Computed properties of Ag2CuAl (Cm)

The starting structure is that of Cu (Fm-3m), with 1/2 of the Cu replaced by Ag and 1/4 of the Cu replaced by Al in one ordered arrangement.

The geometry is from r2SCAN (VASP, 500 eV cutoff) under symmetry constraints. Values from PBEsol (GPAW) and the machine-learned potential PET-OMat-S follow a separate relaxation.

Computing times, on virtual CPUs of a shared Intel Xeon server
Method | k-points | One run
r2SCAN (VASP) | 14×14×10 | not given
r2SCAN (GPAW) | 14×14×10 | 8.4 min on 8 CPUs
PBEsol (GPAW) | 14×14×10 | 4.4 min on 4 CPUs
PET-OMat-S | n/a | under 1 s on 1 CPU
One run is the wall time to compute the 4-atom cell from scratch, at fixed geometry with those k-points, plus any analysis of its bands, orbitals and charges, which differs between methods.

The Fermi velocity is from interpolated bands, which at times puts it 10 to 20% too low. The density of states is a broadened average over interpolated bands, and can be 20% or more from the value at the Fermi level itself.

The crystal is monoclinic (Cm). Its primitive cell in fractional coordinates:
a, b, c = 4.988, 4.988, 4.561 Å; α, β, γ = 109.07°, 109.07°, 34.57°
Al 0.2657 0.2657 0.7374
Cu 0.9846 0.9846 0.0143
Ag 0.5126 0.5126 0.5344
Ag 0.737 0.737 0.2139

Property | Method and value
Formation energy (eV/atom) | r2SCAN gives −0.038, PBEsol gives −0.083, PET-OMat-S gives −0.063
Volume per atom (Å³) | r2SCAN gives 15.13, PBEsol gives 14.88, PET-OMat-S gives 15.53
Bulk modulus (GPa) | PET-OMat-S gives 103
Density of states at E_F (states/eV per atom) | r2SCAN gives 0.26, PBEsol gives 0.27
Highest phonon at Γ (cm⁻¹) | PBEsol gives 275, PET-OMat-S gives 264
Mean Fermi velocity (10⁵ m/s) | r2SCAN gives 10.7, PBEsol gives 10.4

It has no band gap in r2SCAN. The force field EAM has no result, as it relaxes the parent to another structure.

At 0 K, PBEsol finds no imaginary vibration at the zone centre.